Relaxed structures: Cs2ThI6

In Cs2ThI6, a fraction x of the I atoms was replaced by Br. Every composition used one cell of 9 atoms with 6 of these sites, and the atoms and the lattice relaxed.

Cs2ThI6 (Fm-3m), relaxed in BEEF-vdW (VASP):
{"group": "Fm-3m", "cell": {"a": 12.469}, "sites": [["Cs", "8c", 0.25, 0.25, 0.25], ["I", "24e", 0, 0, 0.2479], ["Th", "4a", 0, 0, 0]]}

Cs2ThI4Br2 (I4/mmm), unstable to distortion according to a learned potential, relaxed in PBEsol (VASP):
{"group": "I4/mmm", "cell": {"a": 8.409, "c": 11.228}, "sites": [["Br", "4e", 0, 0, 0.2484], ["Cs", "4d", 0, 0.5, 0.25], ["I", "8h", 0.2431, 0.2431, 0.5], ["Th", "2a", 0, 0, 0]]}

Cs2ThI4Br2 (I4/mmm), unstable to distortion according to a learned potential, relaxed in r2SCAN (VASP):
{"group": "I4/mmm", "cell": {"a": 8.597, "c": 11.449}, "sites": [["Br", "4e", 0, 0, 0.2456], ["Cs", "4d", 0, 0.5, 0.25], ["I", "8h", 0.2461, 0.2461, 0.5], ["Th", "2a", 0, 0, 0]]}

Cs2ThI4Br2 (I4/mmm), unstable to distortion according to a learned potential, relaxed in BEEF-vdW (VASP):
{"group": "I4/mmm", "cell": {"a": 8.803, "c": 11.762}, "sites": [["Br", "4e", 0, 0, 0.2406], ["Cs", "4d", 0, 0.5, 0.25], ["I", "8h", 0.2496, 0.2496, 0], ["Th", "2a", 0, 0, 0]]}

Cs2ThI2Br4 (I4/mmm), unstable to distortion according to a learned potential, relaxed in PBEsol (VASP):
{"group": "I4/mmm", "cell": {"a": 8.024, "c": 11.58}, "sites": [["Br", "8h", 0.2474, 0.2474, 0], ["Cs", "4d", 0, 0.5, 0.25], ["I", "4e", 0, 0, 0.2642], ["Th", "2a", 0, 0, 0]]}

Cs2ThI2Br4 (I4/mmm), unstable to distortion according to a learned potential, relaxed in r2SCAN (VASP):
{"group": "I4/mmm", "cell": {"a": 8.179, "c": 11.795}, "sites": [["Br", "8h", 0.2447, 0.2447, 0], ["Cs", "4d", 0, 0.5, 0.25], ["I", "4e", 0, 0, 0.2619], ["Th", "2a", 0, 0, 0]]}

Cs2ThI2Br4 (I4/mmm), unstable to distortion according to a learned potential, relaxed in BEEF-vdW (VASP):
{"group": "I4/mmm", "cell": {"a": 8.385, "c": 12.136}, "sites": [["Br", "8h", 0.2403, 0.2403, 0], ["Cs", "4d", 0, 0.5, 0.25], ["I", "4e", 0, 0, 0.2566], ["Th", "2a", 0, 0, 0]]}

Cs2ThIBr5 (I4mm), relaxed in PBEsol (VASP):
{"group": "I4mm", "cell": {"a": 7.952, "c": 11.385}, "sites": [["Br", "2a", 0, 0, 0.748], ["Br", "8c", 0.25, 0.25, 0.0007], ["Cs", "4b", 0, 0.5, 0.245], ["I", "2a", 0, 0, 0.264], ["Th", "2a", 0, 0, 0.9953]]}

Cs2ThIBr5 (I4mm), relaxed in BEEF-vdW (VASP):
{"group": "I4mm", "cell": {"a": 8.312, "c": 11.906}, "sites": [["Br", "2a", 0, 0, 0.7553], ["Br", "8c", 0.2428, 0.2428, 0.0001], ["Cs", "4b", 0, 0.5, 0.2459], ["I", "2a", 0, 0, 0.257], ["Th", "2a", 0, 0, 0.9956]]}

Cs2ThBr6 (Fm-3m), relaxed in BEEF-vdW (VASP):
{"group": "Fm-3m", "cell": {"a": 11.65}, "sites": [["Br", "24e", 0, 0, 0.2455], ["Cs", "8c", 0.25, 0.25, 0.25], ["Th", "4a", 0, 0, 0]]}
